Relaxed structures: HfZrSSe3

In HfZrSSe3, every Zr atom was replaced by Ti, Sn or Ta. Each began in the structure of HfZrSSe3, and the atoms and the lattice relaxed within its symmetry.

HfZrSSe3 (P3m1), relaxed in PBE+D3(BJ) (VASP):
{"group": "P3m1", "cell": {"a": 3.699, "c": 11.959}, "sites": [["Hf", "1b", "1/3", "2/3", 0.5022], ["S", "1a", 0, 0, 0.8739], ["Se", "1a", 0, 0, 0.3691], ["Se", "1c", "2/3", "1/3", 0.1285], ["Se", "1c", "2/3", "1/3", 0.6352], ["Zr", "1b", "1/3", "2/3", 0.9911]]}

HfTiSSe3 (P3m1), relaxed in PBE+D3(BJ) (VASP):
{"group": "P3m1", "cell": {"a": 3.577, "c": 11.747}, "sites": [["Hf", "1b", "1/3", "2/3", 0.5028], ["S", "1a", 0, 0, 0.8799], ["Se", "1a", 0, 0, 0.3627], ["Se", "1c", "2/3", "1/3", 0.1224], ["Se", "1c", "2/3", "1/3", 0.6429], ["Ti", "1b", "1/3", "2/3", 0.9894]]}

HfSnSSe3 (P3m1), relaxed in PBE+D3(BJ) (VASP):
{"group": "P3m1", "cell": {"a": 3.732, "c": 12.003}, "sites": [["Hf", "1b", "1/3", "2/3", 0.5033], ["S", "1a", 0, 0, 0.8705], ["Se", "1a", 0, 0, 0.3715], ["Se", "1c", "2/3", "1/3", 0.1276], ["Se", "1c", "2/3", "1/3", 0.6345], ["Sn", "1b", "1/3", "2/3", 0.9926]]}

HfTaSSe3 (P3m1), relaxed in PBE+D3(BJ) (VASP):
{"group": "P3m1", "cell": {"a": 3.545, "c": 12.018}, "sites": [["Hf", "1b", "1/3", "2/3", 0.5029], ["S", "1a", 0, 0, 0.8725], ["Se", "1a", 0, 0, 0.3646], ["Se", "1c", "2/3", "1/3", 0.1279], ["Se", "1c", "2/3", "1/3", 0.6408], ["Ta", "1b", "1/3", "2/3", 0.9914]]}

HfTiSSe3 (P3m1), held on the lattice of HfZrSSe3, relaxed in PBE+D3(BJ) (VASP):
{"group": "P3m1", "cell": {"a": 3.701, "c": 11.955}, "sites": [["Hf", "1b", "1/3", "2/3", 0.5026], ["S", "1a", 0, 0, 0.8866], ["Se", "1a", 0, 0, 0.3691], ["Se", "1c", "2/3", "1/3", 0.1167], ["Se", "1c", "2/3", "1/3", 0.6363], ["Ti", "1b", "1/3", "2/3", 0.9887]]}
